Relaxed structures: HfTi2PdNi3P4

Biaxial strain was applied to HfTi2PdNi3P4 in the (001) plane. Positive strain is tensile. Indices refer to the conventional cell of the ordered crystal (Pm). The atoms and the rest of the lattice relaxed, so that the only stress is the imposed one.

HfTi2PdNi3P4 (Pm), -2% biaxial strain in the (001) plane, relaxed in r2SCAN:
{"group": "Pm", "cell": {"a": 6.03, "b": 3.55, "c": 7.095, "beta": 90.19}, "sites": [["Hf", "1a", 0.9971, 0, 0.9966], ["Ni", "1a", 0.096, 0, 0.3709], ["Ni", "1a", 0.6204, 0, 0.7445], ["Ni", "1b", 0.8276, 0.5, 0.2517], ["P", "1a", 0.2275, 0, 0.6661], ["P", "1a", 0.7217, 0, 0.4266], ["P", "1b", 0.2206, 0.5, 0.2093], ["P", "1b", 0.7093, 0.5, 0.9318], ["Pd", "1b", 0.329, 0.5, 0.8844], ["Ti", "1b", 0.4413, 0.5, 0.489], ["Ti", "1b", 0.9331, 0.5, 0.6237]]}

HfTi2PdNi3P4 (Pm), -2% biaxial strain in the (001) plane, relaxed in PBEsol:
{"group": "Pm", "cell": {"a": 5.97, "b": 3.528, "c": 7.074, "beta": 90.07}, "sites": [["Hf", "1a", 0.9966, 0, 0.9961], ["Ni", "1a", 0.0986, 0, 0.3701], ["Ni", "1a", 0.6194, 0, 0.7453], ["Ni", "1b", 0.827, 0.5, 0.2514], ["P", "1a", 0.2271, 0, 0.666], ["P", "1a", 0.7219, 0, 0.427], ["P", "1b", 0.2249, 0.5, 0.2075], ["P", "1b", 0.7071, 0.5, 0.9337], ["Pd", "1b", 0.3278, 0.5, 0.8825], ["Ti", "1b", 0.441, 0.5, 0.4899], ["Ti", "1b", 0.9322, 0.5, 0.6249]]}

HfTi2PdNi3P4 (Pm), -2% biaxial strain in the (001) plane, relaxed in HSE06:
{"group": "Pm", "cell": {"a": 6.011, "b": 3.539, "c": 7.092, "beta": 90.17}, "sites": [["Hf", "1a", 0.9981, 0, 0.9985], ["Ni", "1a", 0.0979, 0, 0.3719], ["Ni", "1a", 0.6199, 0, 0.7444], ["Ni", "1b", 0.8238, 0.5, 0.2512], ["P", "1a", 0.2257, 0, 0.6662], ["P", "1a", 0.721, 0, 0.4289], ["P", "1b", 0.223, 0.5, 0.2097], ["P", "1b", 0.7113, 0.5, 0.9286], ["Pd", "1b", 0.3296, 0.5, 0.8839], ["Ti", "1b", 0.4408, 0.5, 0.49], ["Ti", "1b", 0.9326, 0.5, 0.6213]]}

HfTi2PdNi3P4 (Pm), -1% biaxial strain in the (001) plane, relaxed in r2SCAN:
{"group": "Pm", "cell": {"a": 6.091, "b": 3.587, "c": 7.039, "beta": 90.16}, "sites": [["Hf", "1a", 0.9961, 0, 0.9963], ["Ni", "1a", 0.0951, 0, 0.3713], ["Ni", "1a", 0.6208, 0, 0.7451], ["Ni", "1b", 0.8283, 0.5, 0.2525], ["P", "1a", 0.228, 0, 0.667], ["P", "1a", 0.722, 0, 0.4265], ["P", "1b", 0.2171, 0.5, 0.2097], ["P", "1b", 0.7098, 0.5, 0.9314], ["Pd", "1b", 0.3295, 0.5, 0.8834], ["Ti", "1b", 0.4426, 0.5, 0.4883], ["Ti", "1b", 0.9343, 0.5, 0.623]]}

HfTi2PdNi3P4 (Pm), -1% biaxial strain in the (001) plane, relaxed in PBEsol:
{"group": "Pm", "cell": {"a": 6.031, "b": 3.564, "c": 7.019, "beta": 90.03}, "sites": [["Hf", "1a", 0.9955, 0, 0.9956], ["Ni", "1a", 0.0979, 0, 0.3705], ["Ni", "1a", 0.6195, 0, 0.7459], ["Ni", "1b", 0.8278, 0.5, 0.2523], ["P", "1a", 0.2279, 0, 0.6669], ["P", "1a", 0.7224, 0, 0.4269], ["P", "1b", 0.2209, 0.5, 0.2078], ["P", "1b", 0.7075, 0.5, 0.9333], ["Pd", "1b", 0.3284, 0.5, 0.8817], ["Ti", "1b", 0.4423, 0.5, 0.4891], ["Ti", "1b", 0.9336, 0.5, 0.6244]]}

HfTi2PdNi3P4 (Pm), -1% biaxial strain in the (001) plane, relaxed in HSE06:
{"group": "Pm", "cell": {"a": 6.072, "b": 3.575, "c": 7.037, "beta": 90.14}, "sites": [["Hf", "1a", 0.9972, 0, 0.9981], ["Ni", "1a", 0.0971, 0, 0.3724], ["Ni", "1a", 0.6204, 0, 0.745], ["Ni", "1b", 0.8245, 0.5, 0.2518], ["P", "1a", 0.2263, 0, 0.667], ["P", "1a", 0.7212, 0, 0.4287], ["P", "1b", 0.2192, 0.5, 0.2101], ["P", "1b", 0.7119, 0.5, 0.9283], ["Pd", "1b", 0.3301, 0.5, 0.883], ["Ti", "1b", 0.442, 0.5, 0.4893], ["Ti", "1b", 0.9338, 0.5, 0.6206]]}

HfTi2PdNi3P4 (Pm), +1% biaxial strain in the (001) plane, relaxed in r2SCAN:
{"group": "Pm", "cell": {"a": 6.214, "b": 3.659, "c": 6.935, "beta": 90.13}, "sites": [["Hf", "1a", 0.994, 0, 0.9961], ["Ni", "1a", 0.0933, 0, 0.3725], ["Ni", "1a", 0.6216, 0, 0.7462], ["Ni", "1b", 0.8289, 0.5, 0.2538], ["P", "1a", 0.2292, 0, 0.6692], ["P", "1a", 0.7227, 0, 0.4263], ["P", "1b", 0.2099, 0.5, 0.2108], ["P", "1b", 0.7113, 0.5, 0.93], ["Pd", "1b", 0.3304, 0.5, 0.8815], ["Ti", "1b", 0.4453, 0.5, 0.4865], ["Ti", "1b", 0.937, 0.5, 0.6216]]}

HfTi2PdNi3P4 (Pm), +1% biaxial strain in the (001) plane, relaxed in PBEsol:
{"group": "Pm", "cell": {"a": 6.153, "b": 3.636, "c": 6.914, "beta": 90.02}, "sites": [["Hf", "1a", 0.9932, 0, 0.0048], ["Ni", "1a", 0.0964, 0, 0.6285], ["Ni", "1a", 0.6198, 0, 0.2529], ["Ni", "1b", 0.8286, 0.5, 0.7463], ["P", "1a", 0.2296, 0, 0.3312], ["P", "1a", 0.7236, 0, 0.5733], ["P", "1b", 0.2131, 0.5, 0.7911], ["P", "1b", 0.7087, 0.5, 0.068], ["Pd", "1b", 0.3293, 0.5, 0.1199], ["Ti", "1b", 0.445, 0.5, 0.5127], ["Ti", "1b", 0.9364, 0.5, 0.3768]]}

HfTi2PdNi3P4 (Pm), +1% biaxial strain in the (001) plane, relaxed in HSE06:
{"group": "Pm", "cell": {"a": 6.195, "b": 3.647, "c": 6.934, "beta": 90.1}, "sites": [["Hf", "1a", 0.9952, 0, 0.9979], ["Ni", "1a", 0.0955, 0, 0.3735], ["Ni", "1a", 0.6213, 0, 0.7463], ["Ni", "1b", 0.8252, 0.5, 0.253], ["P", "1a", 0.2276, 0, 0.6691], ["P", "1a", 0.7221, 0, 0.4282], ["P", "1b", 0.2119, 0.5, 0.2113], ["P", "1b", 0.7134, 0.5, 0.9272], ["Pd", "1b", 0.3307, 0.5, 0.8812], ["Ti", "1b", 0.4446, 0.5, 0.4875], ["Ti", "1b", 0.9361, 0.5, 0.6192]]}

HfTi2PdNi3P4 (Pm), +2% biaxial strain in the (001) plane, relaxed in r2SCAN (doubtful):
{"group": "Pm", "cell": {"a": 6.276, "b": 3.695, "c": 6.884, "beta": 90.11}, "sites": [["Hf", "1a", 0.9928, 0, 0.9962], ["Ni", "1a", 0.0924, 0, 0.3732], ["Ni", "1a", 0.6222, 0, 0.7467], ["Ni", "1b", 0.8289, 0.5, 0.2543], ["P", "1a", 0.2298, 0, 0.6705], ["P", "1a", 0.7232, 0, 0.426], ["P", "1b", 0.2064, 0.5, 0.2115], ["P", "1b", 0.7122, 0.5, 0.9291], ["Pd", "1b", 0.3307, 0.5, 0.8806], ["Ti", "1b", 0.4466, 0.5, 0.4855], ["Ti", "1b", 0.9383, 0.5, 0.6209]]}

HfTi2PdNi3P4 (Pm), +2% biaxial strain in the (001) plane, relaxed in PBEsol:
{"group": "Pm", "cell": {"a": 6.214, "b": 3.672, "c": 6.863, "beta": 90.03}, "sites": [["Hf", "1a", 0.9921, 0, 0.0048], ["Ni", "1a", 0.0955, 0, 0.6279], ["Ni", "1a", 0.6201, 0, 0.2524], ["Ni", "1b", 0.8286, 0.5, 0.7458], ["P", "1a", 0.2306, 0, 0.33], ["P", "1a", 0.7242, 0, 0.5735], ["P", "1b", 0.2092, 0.5, 0.7904], ["P", "1b", 0.7094, 0.5, 0.069], ["Pd", "1b", 0.3296, 0.5, 0.1206], ["Ti", "1b", 0.4464, 0.5, 0.5138], ["Ti", "1b", 0.9379, 0.5, 0.3774]]}

HfTi2PdNi3P4 (Pm), +2% biaxial strain in the (001) plane, relaxed in HSE06:
{"group": "Pm", "cell": {"a": 6.256, "b": 3.684, "c": 6.885, "beta": 90.08}, "sites": [["Hf", "1a", 0.9941, 0, 0.9979], ["Ni", "1a", 0.0949, 0, 0.3742], ["Ni", "1a", 0.6218, 0, 0.7468], ["Ni", "1b", 0.8251, 0.5, 0.2535], ["P", "1a", 0.2284, 0, 0.6704], ["P", "1a", 0.7227, 0, 0.4279], ["P", "1b", 0.2082, 0.5, 0.2121], ["P", "1b", 0.7143, 0.5, 0.9264], ["Pd", "1b", 0.3309, 0.5, 0.8803], ["Ti", "1b", 0.4459, 0.5, 0.4864], ["Ti", "1b", 0.9373, 0.5, 0.6186]]}

HfTi2PdNi3P4 (Pm), +2% biaxial strain in the (001) plane, other dimensions held, relaxed in r2SCAN:
{"group": "Pm", "cell": {"a": 6.276, "b": 3.695, "c": 6.986, "beta": 90.15}, "sites": [["Hf", "1a", 0.994, 0, 0.9964], ["Ni", "1a", 0.0921, 0, 0.373], ["Ni", "1a", 0.6228, 0, 0.7458], ["Ni", "1b", 0.8299, 0.5, 0.2544], ["P", "1a", 0.2289, 0, 0.6695], ["P", "1a", 0.7233, 0, 0.4274], ["P", "1b", 0.2075, 0.5, 0.2115], ["P", "1b", 0.7129, 0.5, 0.9281], ["Pd", "1b", 0.33, 0.5, 0.881], ["Ti", "1b", 0.4448, 0.5, 0.4865], ["Ti", "1b", 0.9374, 0.5, 0.6209]]}

HfTi2PdNi3P4 (Pm), +2% biaxial strain in the (001) plane, other dimensions held, relaxed in PBEsol:
{"group": "Pm", "cell": {"a": 6.214, "b": 3.672, "c": 6.965, "beta": 90.0}, "sites": [["Hf", "1a", 0.9931, 0, 0.9954], ["Ni", "1a", 0.0953, 0, 0.3721], ["Ni", "1a", 0.6205, 0, 0.7468], ["Ni", "1b", 0.8296, 0.5, 0.2541], ["P", "1a", 0.2297, 0, 0.6693], ["P", "1a", 0.7244, 0, 0.4278], ["P", "1b", 0.2104, 0.5, 0.2095], ["P", "1b", 0.7099, 0.5, 0.93], ["Pd", "1b", 0.329, 0.5, 0.8797], ["Ti", "1b", 0.4446, 0.5, 0.4872], ["Ti", "1b", 0.937, 0.5, 0.6226]]}

HfTi2PdNi3P4 (Pm), +2% biaxial strain in the (001) plane, other dimensions held, relaxed in HSE06:
{"group": "Pm", "cell": {"a": 6.256, "b": 3.684, "c": 6.985, "beta": 90.12}, "sites": [["Hf", "1a", 0.9954, 0, 0.9982], ["Ni", "1a", 0.0945, 0, 0.3741], ["Ni", "1a", 0.6225, 0, 0.746], ["Ni", "1b", 0.826, 0.5, 0.2536], ["P", "1a", 0.2274, 0, 0.6695], ["P", "1a", 0.7226, 0, 0.4294], ["P", "1b", 0.2092, 0.5, 0.2121], ["P", "1b", 0.7152, 0.5, 0.9252], ["Pd", "1b", 0.3304, 0.5, 0.8806], ["Ti", "1b", 0.4441, 0.5, 0.4874], ["Ti", "1b", 0.9363, 0.5, 0.6184]]}
